Relaxed structures: Pb5S2Se3

The amount of Cl in Pb5S2Se3 was varied, by putting it in place of one Se atom (site 2 of 2) in cells of 30 and 20 atoms. In each cell the atoms and the lattice relaxed.

Cl substituting for Se (site 2 of 2) in Pb5S2Se3 (C2/m), 11.1% Cl, relaxed in PBE:
{"group": "C2/m", "cell": {"a": 14.278, "b": 13.034, "c": 10.757, "beta": 119.66}, "sites": [["Cl", "2d", 0, 0.5, 0.5], ["Pb", "2b", 0, 0.5, 0], ["Pb", "4g", 0, 0.1669, 0], ["Pb", "4i", 0.0992, 0, 0.3998], ["Pb", "4i", 0.2045, 0.5, 0.8232], ["Pb", "8j", 0.0991, 0.328, 0.3872], ["Pb", "8j", 0.1978, 0.1677, 0.8071], ["S", "4i", 0.1019, 0, 0.9081], ["S", "8j", 0.0993, 0.3342, 0.9028], ["Se", "4h", 0, 0.1675, 0.5], ["Se", "4i", 0.2043, 0.5, 0.2999], ["Se", "8j", 0.2031, 0.1673, 0.3005]]}

Cl substituting for Se (site 2 of 2) in Pb5S2Se3 (C2/m), 16.7% Cl, relaxed in PBE:
20
Lattice="-7.2511 -2.1452 0.0215 0.0151 -8.6301 0.0348 1.958 2.1169 9.2562" pbc="T T T"
Pb 0.011 -6.473 0.026
Pb 0.004 -2.158 0.009
S -1.962 -8.633 0.903
S -1.936 -4.315 0.917
Pb -3.905 -6.479 1.701
Pb -3.875 -2.155 1.788
Se -5.859 -8.63 2.82
Se -5.899 -4.324 2.837
Pb -0.615 -4.282 3.637
Pb -0.612 -0.073 3.609
Se -2.643 -2.172 4.648
Cl -2.635 -6.487 4.665
Pb -4.656 -8.692 5.692
Pb -4.674 -4.271 5.686
Se 0.588 -4.343 6.51
Se 0.613 -0.019 6.458
Pb -1.41 -2.188 7.507
Pb -1.365 -6.495 7.629
S -3.308 -4.34 8.426
S -3.349 -0.029 8.378
